Relaxed structures: InGaPAs

In InGaPAs, one P atom in 8 was replaced by C, Si or S. All runs used one cell of 32 atoms, in which the atoms and the lattice relaxed.

C substituting for P in InGaPAs (Pmm2), 1 in 8, relaxed in PBEsol (Quantum ESPRESSO):
{"group": "Fmm2", "cell": {"a": 15.951, "b": 16.164, "c": 11.521}, "sites": [["As", "16e", 0.1212, 0.1242, 0.9927], ["As", "16e", 0.1238, 0.1219, 0.4853], ["C", "4a", 0, 0, 0.2602], ["Ga", "8d", 0.1061, 0, 0.3554], ["Ga", "8d", 0.1279, 0, 0.8713], ["Ga", "16e", 0.1238, 0.25, 0.8729], ["In", "8c", 0, 0.1095, 0.1462], ["In", "8c", 0, 0.1272, 0.63], ["In", "16e", 0.2496, 0.1236, 0.6282], ["P", "4a", 0, 0, 0.7594], ["P", "8b", 0.25, 0.25, 0.2595], ["P", "8c", 0, 0.2462, 0.2581], ["P", "8d", 0.2443, 0, 0.2615]]}

Si substituting for P in InGaPAs (Pmm2), 1 in 8, relaxed in PBEsol (Quantum ESPRESSO):
{"group": "Fmm2", "cell": {"a": 16.192, "b": 16.32, "c": 11.637}, "sites": [["As", "16e", 0.1245, 0.1255, 0.9891], ["As", "16e", 0.1262, 0.125, 0.49], ["Ga", "8d", 0.1241, 0, 0.8711], ["Ga", "8d", 0.1261, 0, 0.3699], ["Ga", "16e", 0.1249, 0.2497, 0.3705], ["In", "8c", 0, 0.1243, 0.1308], ["In", "8c", 0, 0.1245, 0.6284], ["In", "16e", 0.2491, 0.1251, 0.1306], ["P", "4a", 0, 0, 0.7592], ["P", "8b", 0.25, 0.25, 0.2599], ["P", "8c", 0, 0.2491, 0.7589], ["P", "8d", 0.2486, 0, 0.7604], ["Si", "4a", 0, 0, 0.2615]]}

S substituting for P in InGaPAs (Pmm2), 1 in 8, relaxed in PBEsol (Quantum ESPRESSO):
{"group": "Fmm2", "cell": {"a": 16.315, "b": 16.382, "c": 11.579}, "sites": [["As", "16e", 0.1243, 0.126, 0.0097], ["As", "16e", 0.1255, 0.1243, 0.5103], ["Ga", "8c", 0, 0.1242, 0.1302], ["Ga", "8c", 0, 0.1304, 0.6272], ["Ga", "16e", 0.2496, 0.1253, 0.1296], ["In", "8d", 0.1249, 0, 0.37], ["In", "8d", 0.1284, 0, 0.8739], ["In", "16e", 0.1254, 0.2492, 0.3705], ["P", "4a", 0, 0, 0.2395], ["P", "8b", 0.25, 0.25, 0.2395], ["P", "8c", 0, 0.2481, 0.2411], ["P", "8d", 0.2499, 0, 0.7383], ["S", "4a", 0, 0, 0.7395]]}
